Relaxed structures: ZnCdNb2O7

In ZnCdNb2O7, every Nb atom was replaced by Sb or Ta. Each began in the structure of ZnCdNb2O7, and the atoms and the lattice relaxed within its symmetry.

ZnCdNb2O7 (Imma), unstable to distortion according to a learned potential, relaxed in PBEsol:
{"group": "Imma", "cell": {"a": 7.169, "b": 7.304, "c": 10.286}, "sites": [["Cd", "4a", 0, 0, 0], ["Nb", "4b", 0, 0, 0.5], ["Nb", "4c", 0.25, 0.25, 0.25], ["O", "4e", 0, 0.25, 0.1749], ["O", "4e", 0, 0.25, 0.5671], ["O", "4e", 0, 0.25, 0.8521], ["O", "16j", 0.1976, 0.0534, 0.3742], ["Zn", "4d", 0.25, 0.25, 0.75]]}
